Relaxed structures: InGaP2

Biaxial strain was applied to InGaP2 in the (0001) plane. Positive strain is tensile. The atoms and the rest of the lattice relaxed, so that the only stress is the imposed one.

InGaP2 (P3m1), relaxed in PW91 (SIESTA):
{"group": "P3m1", "cell": {"a": 4.063, "c": 6.714}, "sites": [["Ga", "1a", 0, 0, 0.0003], ["In", "1b", "1/3", "2/3", 0.5018], ["P", "1a", 0, 0, 0.3583], ["P", "1b", "1/3", "2/3", 0.8877]]}

InGaP2 (P3m1), -1.6% biaxial strain in the (0001) plane, relaxed in PBEsol (VASP):
{"group": "P3m1", "cell": {"a": 3.922, "c": 6.645}, "sites": [["Ga", "1a", 0, 0, 0.0011], ["In", "1b", "1/3", "2/3", 0.5051], ["P", "1a", 0, 0, 0.3547], ["P", "1b", "1/3", "2/3", 0.8871]]}

InGaP2 (P3m1), -1.6% biaxial strain in the (0001) plane, relaxed in PW91 (SIESTA):
{"group": "P3m1", "cell": {"a": 3.998, "c": 6.761}, "sites": [["Ga", "1a", 0, 0, 0.0013], ["In", "1b", "1/3", "2/3", 0.5042], ["P", "1a", 0, 0, 0.3559], ["P", "1b", "1/3", "2/3", 0.8866]]}

InGaP2 (P3m1), -0.8% biaxial strain in the (0001) plane, relaxed in PBEsol (VASP):
{"group": "P3m1", "cell": {"a": 3.954, "c": 6.619}, "sites": [["Ga", "1a", 0, 0, 0.0004], ["In", "1b", "1/3", "2/3", 0.5038], ["P", "1a", 0, 0, 0.356], ["P", "1b", "1/3", "2/3", 0.8877]]}

InGaP2 (P3m1), -0.8% biaxial strain in the (0001) plane, relaxed in PW91 (SIESTA):
{"group": "P3m1", "cell": {"a": 4.03, "c": 6.737}, "sites": [["Ga", "1a", 0, 0, 0.0007], ["In", "1b", "1/3", "2/3", 0.5029], ["P", "1a", 0, 0, 0.3571], ["P", "1b", "1/3", "2/3", 0.8872]]}

InGaP2 (P3m1), +0.8% biaxial strain in the (0001) plane, relaxed in PBEsol (VASP):
{"group": "P3m1", "cell": {"a": 4.018, "c": 6.57}, "sites": [["Ga", "1a", 0, 0, 0.9994], ["In", "1b", "1/3", "2/3", 0.5012], ["P", "1a", 0, 0, 0.3585], ["P", "1b", "1/3", "2/3", 0.889]]}

InGaP2 (P3m1), +0.8% biaxial strain in the (0001) plane, relaxed in PW91 (SIESTA):
{"group": "P3m1", "cell": {"a": 4.095, "c": 6.691}, "sites": [["Ga", "1a", 0, 0, 0.9998], ["In", "1b", "1/3", "2/3", 0.5006], ["P", "1a", 0, 0, 0.3594], ["P", "1b", "1/3", "2/3", 0.8883]]}

InGaP2 (P3m1), +1.6% biaxial strain in the (0001) plane, relaxed in PBEsol (VASP):
{"group": "P3m1", "cell": {"a": 4.05, "c": 6.546}, "sites": [["Ga", "1a", 0, 0, 0.9989], ["In", "1b", "1/3", "2/3", 0.4999], ["P", "1a", 0, 0, 0.3597], ["P", "1b", "1/3", "2/3", 0.8895]]}

InGaP2 (P3m1), +1.6% biaxial strain in the (0001) plane, relaxed in PW91 (SIESTA):
{"group": "P3m1", "cell": {"a": 4.128, "c": 6.669}, "sites": [["Ga", "1a", 0, 0, 0.9993], ["In", "1b", "1/3", "2/3", 0.4994], ["P", "1a", 0, 0, 0.3604], ["P", "1b", "1/3", "2/3", 0.8888]]}

InGaP2 (P3m1), +1.6% biaxial strain in the (0001) plane, other dimensions held, relaxed in PBEsol (VASP):
{"group": "P3m1", "cell": {"a": 4.05, "c": 6.594}, "sites": [["Ga", "1a", 0, 0, 0.9995], ["In", "1b", "1/3", "2/3", 0.5004], ["P", "1a", 0, 0, 0.3591], ["P", "1b", "1/3", "2/3", 0.889]]}

InGaP2 (P3m1), +1.6% biaxial strain in the (0001) plane, other dimensions held, relaxed in PW91 (SIESTA):
{"group": "P3m1", "cell": {"a": 4.128, "c": 6.714}, "sites": [["Ga", "1a", 0, 0, 0.9999], ["In", "1b", "1/3", "2/3", 0.4999], ["P", "1a", 0, 0, 0.36], ["P", "1b", "1/3", "2/3", 0.8883]]}
